SrHfCd4Sb4 (P2/m)

SrHfCd4Sb4 was modelled from SrZrZn4Sb4 (P2/m; itself made from EuCd2Sb2 by substitution) by replacing Zr by Hf, then replacing Zn by Cd.

Method
VASP relaxed the cell in PBEsol, with PBE PAW potentials (Sr_sv, Cd, Sb, Hf_pv), a 450 eV cutoff, Gaussian smearing of 0.1 eV. That geometry also served for LAK (VASP). A copy was also relaxed with the machine-learned potential MACE-MPA-0.

Computing times, on virtual CPUs of a shared server
Method | k-points | One run
PBEsol (VASP) | 5×6×4 | 4.2 min on 1 CPU
LAK (VASP) | 5×6×4 | 8.1 min on 4 CPUs
MACE-MPA-0 | n/a | under 1 s on 1 CPU
One run is the wall time to compute the 10-atom cell from scratch, at fixed geometry with those k-points, plus any analysis of its bands, orbitals and charges, which differs between methods.

The density of states is a broadened average over interpolated bands, and can be 20% or more from the value at the Fermi level itself. The k-mesh alone can make changes of about 3% in the density of states, so its trend here is hardly resolved.

Properties
Property | PBEsol | MACE-MPA-0 | LAK
Formation energy (eV/atom) | −0.213 | −0.241 | n/a
Volume per atom (Å³) | 26.29 | 28.22 | n/a
Bulk modulus (GPa) | n/a | 42 | n/a
Density of states within 0.4 eV of E_F (states/eV per atom) | 0.38 | n/a | 0.31

It has no band gap in PBEsol, and the states at the Fermi level are mainly Hf d and Sb p.

Stability
At 0 K, MACE-MPA-0 finds a vibration that is very soft or unstable.

Structure
The crystal is monoclinic (P2/m). Its primitive cell in fractional coordinates:
a, b, c = 6.984, 5.096, 7.398 Å; α, β, γ = 90°, 86.57°, 90°
Cd 0.4559 0 0.2085
Cd 0.6995 0.5 0.2167
Cd 0.3005 0.5 0.7833
Cd 0.5441 0 0.7915
Sr 0 0 0
Hf 0 0.5 0.5
Sb 0.7899 0 0.4309
Sb 0.2626 0.5 0.1777
Sb 0.7374 0.5 0.8223
Sb 0.2101 0 0.5691